Magnetic moments of Sr3FeMoO7 (I4mm)

The starting structure is Materials Project mp-1218421.

VASP relaxed the atoms and the lattice in PBE+U, with PBE PAW potentials (O, Fe_pv, Sr_sv, Mo_pv), a 520 eV cutoff, Gaussian smearing of 0.05 eV, U = 5.3 eV on Fe d, U = 4.38 eV on Mo d and 4×4×4 k-points along the computed cell's own vectors. r2SCAN was run once at that geometry, with no U, from the same starting spins. The spins are collinear and spin–orbit coupling is left out, so no moment has an orbital part. An atom's moment is the part within a sphere round it, so the atoms' moments needn't add up to the cell's. In a test, such moments on V to Ni lay typically 0.2 to 0.4 μB from measured ordered moments. In a test, a search of spin orders like the one below ended with antiparallel spins for three in four known antiferromagnets, and with parallel ones for seven in eight ferromagnets.

Computing times, on virtual CPUs of a shared server
Method | k-points | Work | Runs | Total CPU time
PBE+U (VASP) | 4×4×4 | 1 cell of 24 atoms, relaxed | 9 | 5.2 h
r2SCAN (VASP) | 4×4×4 | 1 cell of 24 atoms, fixed geometry | 1 | 71 min
A total includes any relaxation, mostly from another method's geometry, and further runs for band edges, spin states, other properties or references, whose cells and meshes can differ.

The PBE+U formation energy is against the pure elements, each relaxed by the same method but with no U on Fe or Mo. It includes the fitted corrections of Wang et al. (2021) that the Materials Project uses: −0.687 eV for each O, −2.256 eV for each Fe and −3.202 eV for each Mo. In a test on known compounds, such values lay typically 0.05 eV per atom from measured enthalpies, and over 0.18 in one case of ten. It doesn't show whether the crystal is stable against other compounds.

The crystal is tetragonal (I4mm). Its 24-atom cell in fractional coordinates:
a, b, c = 5.665, 5.665, 10.771 Å; α, β, γ = 105.25°, 90°, 90°
O 0.5 0.3005 0.601
O 0.5 0.6928 0.3856
O 0.25 0.6558 0.8117
O 0.75 0.6558 0.8117
O 0.75 0.3512 0.2023
O 0.25 0.3512 0.2023
O 0.5 0.5089 0.0178
O 0 0.8005 0.601
O 0 0.1928 0.3856
O 0.75 0.1558 0.8117
O 0.25 0.1558 0.8117
O 0.25 0.8512 0.2023
O 0.75 0.8512 0.2023
O 0 0.0089 0.0178
Fe 0.5 0.3953 0.7907
Fe 0 0.8953 0.7907
Sr 0.5 0.1858 0.3716
Sr 0.5 0.8184 0.6369
Sr 0.5 0.9863 0.9726
Sr 0 0.6858 0.3716
Sr 0 0.3184 0.6369
Sr 0 0.4863 0.9726
Mo 0.5 0.5979 0.1958
Mo 0 0.0979 0.1958

Spin moments in μB, in the same order of atoms:
PBE+U: 0.13 0.02 0.00 0.00 0.00 0.00 0.05 −0.13 −0.02 0.00 0.00 0.00 0.00 −0.05 4.20 −4.20 0.01 0.00 0.00 −0.01 0.00 0.00 −0.87 0.87
r2SCAN: 0.16 0.02 0.00 0.00 0.00 0.00 0.05 −0.16 −0.02 0.00 0.00 0.00 0.00 −0.05 3.97 −3.97 0.01 0.00 0.00 −0.01 0.00 0.00 −0.63 0.63

Net spin moment of the 24-atom cell: PBE+U gives 0.00 μB, r2SCAN gives 0.00 μB
Formation energy: PBE+U gives −2.657 eV/atom
Volume: PBE+U gives 13.89 Å³ per atom

In PBE+U the state given has antiparallel spins that cancel, and a gap at the computed k-points. Its spins started with sizes of 5 μB on Fe and 1 μB on Mo. The cell was doubled to hold this order. The crystal was first relaxed from a start with parallel spins, and two other patterns of signs were then tried at that geometry. The lower lay 142 meV per atom of Fe or Mo below the first state, so it was relaxed in its turn and is the one given. The first had parallel spins, with a net moment of 11.99 μB for this cell. An order that wasn't tried may lie lower. The relaxation kept the symmetry of the atoms and their starting spins. Any distortions of under 0.02 Å were then averaged out.